Relaxed structures: Cd4SnSiO8

The amount of In in Cd4SnSiO8 was varied, by putting it in place of one Cd atom in cells of 28 and 14 atoms. In each cell the atoms and the lattice relaxed.

Cd4SnSiO8 (F-43m), relaxed in PBE (GPAW):
{"group": "F-43m", "cell": {"a": 9.057}, "sites": [["Cd", "16e", 0.1273, 0.1273, 0.6273], ["O", "16e", 0.1082, 0.1082, 0.8918], ["O", "16e", 0.1238, 0.1238, 0.3762], ["Si", "4a", 0, 0, 0], ["Sn", "4c", 0.25, 0.25, 0.25]]}

In substituting for Cd in Cd4SnSiO8 (F-43m), 12.5% In, relaxed in PBE (GPAW):
28
Lattice="4.4996 -4.4996 0 4.5698 4.5698 0.066 0.0658 0.0658 9.0844" pbc="T T T"
Si 4.555 4.555 0.09
O 0.964 0.964 0.985
O 3.589 3.589 1.141
Cd 5.662 -1.15 1.162
O 3.387 -1.113 1.183
O 5.638 1.139 1.173
Cd 3.349 1.162 1.162
Sn 6.778 2.278 2.327
Cd 1.209 1.209 3.376
In 3.451 3.451 3.444
O 7.975 1.144 3.484
O 5.644 3.476 3.484
O 5.644 -0.847 3.602
O 3.652 1.144 3.602
Si 4.624 0.124 4.588
O 3.619 -0.88 5.498
O 5.593 1.094 5.575
O 3.491 3.491 5.634
Cd 3.423 -3.269 5.732
Cd 1.23 -1.077 5.732
O 1.187 1.187 5.655
Sn 2.334 2.334 6.805
Cd 3.408 -1.092 7.97
O 5.693 -1.036 7.971
O 3.464 1.194 7.971
Cd 5.741 1.241 7.972
O 8.125 1.072 8.189
O 5.571 3.626 8.189

In substituting for Cd in Cd4SnSiO8 (F-43m), 25% In, relaxed in PBE (GPAW):
14
Lattice="0.1145 4.6042 4.6042 4.6042 0.1145 4.6042 4.6042 4.6042 0.1145" pbc="T T T"
Si 0.04 0.04 0.04
O 1.009 1.009 1.009
O 3.661 3.661 1.141
In 3.477 3.477 3.477
O 5.688 3.515 3.515
O 3.515 5.688 3.515
Cd 5.831 5.831 3.508
O 3.661 1.141 3.661
O 1.141 3.661 3.661
O 3.515 3.515 5.688
Cd 5.831 3.508 5.831
Cd 3.508 5.831 5.831
O 5.79 5.79 5.79
Sn 6.939 6.939 6.939
